Relaxed structures: IrSnTe

Biaxial strain was applied to IrSnTe in the (001) plane. Positive strain is tensile. Indices refer to the conventional cell of the ordered crystal (P21/c). The atoms and the rest of the lattice relaxed, so that the only stress is the imposed one.

IrSnTe (P21/c), relaxed in HISS+SOC:
{"group": "P2_1/c", "cell": {"a": 6.633, "b": 6.553, "c": 6.681, "beta": 114.47}, "sites": [["Ir", "4e", 0.2806, 0.0014, 0.798], ["Sn", "4e", 0.1379, 0.6449, 0.8854], ["Te", "4e", 0.3456, 0.1301, 0.186]]}

IrSnTe (P21/c), -1.5% biaxial strain in the (001) plane, relaxed in r2SCAN:
{"group": "P2_1/c", "cell": {"a": 6.601, "b": 6.507, "c": 6.78, "beta": 113.75}, "sites": [["Ir", "4e", 0.2781, 0.0008, 0.7982], ["Sn", "4e", 0.1398, 0.6442, 0.8901], ["Te", "4e", 0.3434, 0.1296, 0.184]]}

IrSnTe (P21/c), -1.5% biaxial strain in the (001) plane, relaxed in PBEsol:
{"group": "P2_1/c", "cell": {"a": 6.563, "b": 6.473, "c": 6.745, "beta": 114.09}, "sites": [["Ir", "4e", 0.2798, 0.0014, 0.8006], ["Sn", "4e", 0.1396, 0.6458, 0.8919], ["Te", "4e", 0.3431, 0.1292, 0.1869]]}

IrSnTe (P21/c), -1.5% biaxial strain in the (001) plane, relaxed in HISS+SOC:
{"group": "P2_1/c", "cell": {"a": 6.534, "b": 6.455, "c": 6.709, "beta": 113.86}, "sites": [["Ir", "4e", 0.28, 0.0016, 0.8004], ["Sn", "4e", 0.1401, 0.6437, 0.8905], ["Te", "4e", 0.3434, 0.1291, 0.1857]]}

IrSnTe (P21/c), -3% biaxial strain in the (001) plane, relaxed in r2SCAN:
{"group": "P2_1/c", "cell": {"a": 6.501, "b": 6.408, "c": 6.819, "beta": 113.12}, "sites": [["Ir", "4e", 0.2773, 0.001, 0.8003], ["Sn", "4e", 0.1426, 0.6428, 0.8958], ["Te", "4e", 0.3407, 0.1285, 0.1828]]}

IrSnTe (P21/c), -3% biaxial strain in the (001) plane, relaxed in PBEsol:
{"group": "P2_1/c", "cell": {"a": 6.463, "b": 6.374, "c": 6.79, "beta": 113.48}, "sites": [["Ir", "4e", 0.2788, 0.0016, 0.8029], ["Sn", "4e", 0.1426, 0.6442, 0.8981], ["Te", "4e", 0.3402, 0.1278, 0.1855]]}

IrSnTe (P21/c), -3% biaxial strain in the (001) plane, relaxed in HISS+SOC:
{"group": "P2_1/c", "cell": {"a": 6.435, "b": 6.357, "c": 6.743, "beta": 113.25}, "sites": [["Ir", "4e", 0.2793, 0.0019, 0.803], ["Sn", "4e", 0.1426, 0.6424, 0.8964], ["Te", "4e", 0.3411, 0.1277, 0.1853]]}

IrSnTe (P21/c), -4.5% biaxial strain in the (001) plane, relaxed in r2SCAN:
{"group": "P2_1/c", "cell": {"a": 6.4, "b": 6.309, "c": 6.866, "beta": 112.5}, "sites": [["Ir", "4e", 0.2763, 0.0014, 0.8025], ["Sn", "4e", 0.1455, 0.6412, 0.902], ["Te", "4e", 0.3377, 0.1269, 0.1815]]}

IrSnTe (P21/c), -4.5% biaxial strain in the (001) plane, relaxed in PBEsol:
{"group": "P2_1/c", "cell": {"a": 6.363, "b": 6.275, "c": 6.845, "beta": 112.88}, "sites": [["Ir", "4e", 0.2777, 0.0019, 0.8052], ["Sn", "4e", 0.1459, 0.6425, 0.9049], ["Te", "4e", 0.3369, 0.126, 0.1839]]}

IrSnTe (P21/c), -4.5% biaxial strain in the (001) plane, relaxed in HISS+SOC:
{"group": "P2_1/c", "cell": {"a": 6.335, "b": 6.259, "c": 6.786, "beta": 112.64}, "sites": [["Ir", "4e", 0.2784, 0.0023, 0.8055], ["Sn", "4e", 0.1453, 0.641, 0.9029], ["Te", "4e", 0.3383, 0.1261, 0.1845]]}

IrSnTe (P21/c), -4.5% biaxial strain in the (001) plane, other dimensions held, relaxed in r2SCAN:
{"group": "P2_1/c", "cell": {"a": 6.4, "b": 6.309, "c": 6.701, "beta": 113.35}, "sites": [["Ir", "4e", 0.2783, 0.0015, 0.8033], ["Sn", "4e", 0.1423, 0.6436, 0.8981], ["Te", "4e", 0.3401, 0.1268, 0.1876]]}

IrSnTe (P21/c), -4.5% biaxial strain in the (001) plane, other dimensions held, relaxed in PBEsol:
{"group": "P2_1/c", "cell": {"a": 6.363, "b": 6.275, "c": 6.659, "beta": 113.72}, "sites": [["Ir", "4e", 0.2796, 0.002, 0.8057], ["Sn", "4e", 0.142, 0.6453, 0.9002], ["Te", "4e", 0.34, 0.1259, 0.1909]]}

IrSnTe (P21/c), -4.5% biaxial strain in the (001) plane, other dimensions held, relaxed in HISS+SOC:
{"group": "P2_1/c", "cell": {"a": 6.335, "b": 6.259, "c": 6.631, "beta": 113.49}, "sites": [["Ir", "4e", 0.2799, 0.0022, 0.8055], ["Sn", "4e", 0.1425, 0.6431, 0.8986], ["Te", "4e", 0.3404, 0.1263, 0.1894]]}
